Relaxed structures: Sc3Al2N5

In Sc3Al2N5, a fraction x of the Al atoms was replaced by Ga. Every composition used one cell of 10 atoms with 2 of these sites, and the atoms and the lattice relaxed.

Sc3AlGaN5 (Imm2), relaxed in r2SCAN:
{"group": "Imm2", "cell": {"a": 3.07, "b": 4.434, "c": 15.268}, "sites": [["Al", "2a", 0, 0, 0.2011], ["Ga", "2a", 0, 0, 0.7984], ["N", "2b", 0, 0.5, 0.2065], ["N", "2b", 0, 0.5, 0.3968], ["N", "2b", 0, 0.5, 0.6074], ["N", "2b", 0, 0.5, 0.7901], ["N", "2b", 0, 0.5, 0.9997], ["Sc", "2a", 0, 0, 0.0007], ["Sc", "2a", 0, 0, 0.3939], ["Sc", "2a", 0, 0, 0.6054]]}

Sc3Ga2N5 (Immm), relaxed in PBE:
{"group": "Immm", "cell": {"a": 3.126, "b": 4.492, "c": 15.403}, "sites": [["Ga", "4i", 0, 0, 0.2006], ["N", "2d", 0, 0.5, 0], ["N", "4j", 0, 0.5, 0.2066], ["N", "4j", 0, 0.5, 0.3974], ["Sc", "2a", 0, 0, 0], ["Sc", "4i", 0, 0, 0.3951]]}

Sc3Ga2N5 (Immm), relaxed in r2SCAN:
{"group": "Immm", "cell": {"a": 3.102, "b": 4.464, "c": 15.314}, "sites": [["Ga", "4i", 0, 0, 0.2008], ["N", "2d", 0, 0.5, 0], ["N", "4j", 0, 0.5, 0.2071], ["N", "4j", 0, 0.5, 0.3966], ["Sc", "2a", 0, 0, 0], ["Sc", "4i", 0, 0, 0.3947]]}
